Relaxed structures: YInGa4Al2N8

In YInGa4Al2N8, every Ga atom was replaced by Sc or As. Each began in the structure of YInGa4Al2N8, and the atoms and the lattice relaxed within its symmetry.

YInGa4Al2N8 (Cm), relaxed in PBE (VASP):
{"group": "Cm", "cell": {"a": 13.142, "b": 6.64, "c": 4.649, "beta": 90.12}, "sites": [["Al", "2a", 0.1223, 0, 0.4988], ["Al", "2a", 0.3766, 0.5, 0.5107], ["Ga", "4b", 0.001, 0.2341, 0.9986], ["Ga", "4b", 0.2491, 0.2523, 0.0017], ["In", "2a", 0.1266, 0.5, 0.4998], ["N", "2a", 0.0032, 0.5, 0.1911], ["N", "2a", 0.2348, 0, 0.2376], ["N", "2a", 0.2623, 0.5, 0.2474], ["N", "2a", 0.4989, 0.5, 0.2782], ["N", "4b", 0.1254, 0.2273, 0.7536], ["N", "4b", 0.3747, 0.2757, 0.7646], ["Y", "2a", 0.375, 0, 0.4994]]}

YInSc4Al2N8 (Cm), held on the lattice of YInGa4Al2N8, relaxed in PBE (VASP):
{"group": "Cm", "cell": {"a": 13.142, "b": 6.64, "c": 4.649, "beta": 90.12}, "sites": [["Al", "2a", 0.121, 0, 0.4953], ["Al", "2a", 0.3784, 0.5, 0.5121], ["In", "2a", 0.1282, 0.5, 0.5022], ["N", "2a", 0.004, 0.5, 0.2079], ["N", "2a", 0.2328, 0, 0.2457], ["N", "2a", 0.2656, 0.5, 0.2655], ["N", "2a", 0.4981, 0.5, 0.2936], ["N", "4b", 0.1254, 0.2262, 0.7344], ["N", "4b", 0.3744, 0.2739, 0.7528], ["Sc", "4b", 0.0016, 0.2335, 0.0001], ["Sc", "4b", 0.248, 0.2545, 0.0026], ["Y", "2a", 0.3731, 0, 0.498]]}
